Crystal record: Fe2Pt2PdNi2 (C2/m)

The starting structure is a calculated one from the Alexandria database (agm004555237).

r2SCAN: meta-GGA DFT (VASP), gave the structure
PBEsol: plane-wave DFT (VASP), relaxed for itself
PBEsol+SOC: plane-wave DFT (VASP), at the r2SCAN geometry
MACE-MPA-0: machine-learned potential, relaxed for itself

Computing times, on virtual CPUs of a shared Intel Xeon server
Method | k-points | One run
r2SCAN (VASP) | 11×11×6 | not given
PBEsol (VASP) | 11×11×6 | not given
PBEsol+SOC (VASP) | 11×11×6 | not given
r2SCAN+rVV10 (VASP) | 11×11×6 | not given
rMS-RPBEl (VASP) | 11×11×6 | not given
MACE-MPA-0 | n/a | under 1 s on 1 CPU
PBEsol+DMFT (w2dynamics) | 10×10×6 | 9.2 min on 16 CPUs
One run is the wall time to compute the 7-atom cell from scratch, at fixed geometry with those k-points, plus any analysis of its bands, orbitals and charges, which differs between methods. DMFT's k-points and times are for primitive cells, which can have fewer atoms, and one run covers its bands and all the iterations of its loop.

r2SCAN tends to overstate a metal's moments. The density of states is a broadened average over interpolated bands, and can be 20% or more from the value at the Fermi level itself. The spins were started parallel, and another order may lie lower.

data_Fe2Pt2PdNi2
_symmetry_space_group_name_H-M 'C2/m'
_symmetry_Int_Tables_number 12
_cell_length_a 8.285
_cell_length_b 3.779
_cell_length_c 5.949
_cell_angle_alpha 90
_cell_angle_beta 98.52
_cell_angle_gamma 90
loop_
_atom_site_label
_atom_site_fract_x
_atom_site_fract_y
_atom_site_fract_z
Fe1 0.1399 0 0.4242
Ni1 0.7094 0 0.15
Pd1 0 0 0
Pt1 0.4174 0 0.2868

Property | r2SCAN | PBEsol | PBEsol+SOC | MACE-MPA-0
Formation energy (eV/atom) | −0.182 | −0.110 | n/a | −0.125
Spin moment per atom (μB) | 1.25 | 1.15 | 1.15 | n/a
Volume per atom (Å³) | 13.16 | 12.76 | n/a | 13.44
Bulk modulus (GPa) | n/a | n/a | n/a | 194
Density of states at E_F (states/eV per atom) | 0.76 | 0.90 | 0.93 | n/a

It has no band gap in r2SCAN, and the states at the Fermi level are mainly Ni d and Fe d. The force field EAM has no result, as it relaxes the parent to another structure. Dynamical mean-field theory (PBEsol+DMFT in w2dynamics; U = 6.6 eV and J = 0.82 eV on Fe d; U = 8.5 eV and J = 0.93 eV on Ni d; U = 5.1 eV and J = 0.7 eV on Pd d) describes the paramagnet at 600 K. Such results depend on U and J. The paramagnet is a bad metal, in which d electrons of Fe scatter too strongly to form quasiparticles, so it has no mass enhancement. It has unscreened d moments of up to 2.7 μB.

At 0 K, MACE-MPA-0 finds no imaginary vibration in a supercell of 56 atoms.